Trigonal Cu4PbP10 from first principles

Cu4PbP10 was built from Cu4SnP10 (R3m) by replacing Sn by Pb.

Method
Structure relaxed by PBEsol in a DFT program. Also run on that structure: the hybrid HSEsol and r2SCAN. Relaxed separately: the machine-learned potential MACE-MPA-0.

Computing times, on virtual CPUs of a shared Intel Xeon (Granite Rapids) server
Method | k-points | One run
PBEsol | 6×6×6 | 3.6 min on 1 CPU
r2SCAN | 6×6×6 | 4.3 min on 1 CPU
HSEsol | 3×3×3 | 4.6 min on 2 CPUs
MACE-MPA-0 | n/a | under 1 s on 1 CPU
One run is the wall time to compute the 15-atom cell from scratch, at fixed geometry with those k-points, plus any analysis of its bands, orbitals and charges, which differs between methods.

The HSEsol k-mesh misses a band edge, which was reached by a step of 0.49 eV along the PBEsol bands. Spin-orbit coupling is left out of the properties listed below, though the crystal holds Pb. The formation energy's elemental references include orthorhombic P.

Structure
The crystal is trigonal (R3m). Its primitive cell in extended XYZ format, in Å:
15
Lattice="3.6442 2.104 5.9283 -3.6442 2.104 5.9283 0 -4.208 5.9283" pbc="T T T"
P 0 2.047 14.754
P 1.773 -1.024 14.754
P 0 0 15.513
P 0 2.078 12.566
P 1.794 1.036 11.847
P -1.773 -1.024 14.754
P 1.799 -1.039 12.566
P -1.799 -1.039 12.566
P -1.794 1.036 11.847
P 0 -2.071 11.847
Cu 0 0 17.761
Cu 2.009 1.16 9.655
Cu 0 -2.319 9.655
Cu -2.009 1.16 9.655
Pb 0 0 7.795

Properties
Property | Method and value
Band gap (eV) | PBEsol gives 0.25, HSEsol gives 0.93, r2SCAN gives 0.52
Formation energy (eV/atom) | PBEsol gives −0.139, MACE-MPA-0 gives −0.099
Volume per atom (Å³) | PBEsol gives 18.18, MACE-MPA-0 gives 18.68
Bulk modulus (GPa) | MACE-MPA-0 gives 81
Harmonic-mean electron mass (m_e) | r2SCAN gives 0.208
Harmonic-mean hole mass (m_e) | r2SCAN gives 0.39

Stability
At 0 K, MACE-MPA-0 finds no imaginary vibration at the zone centre.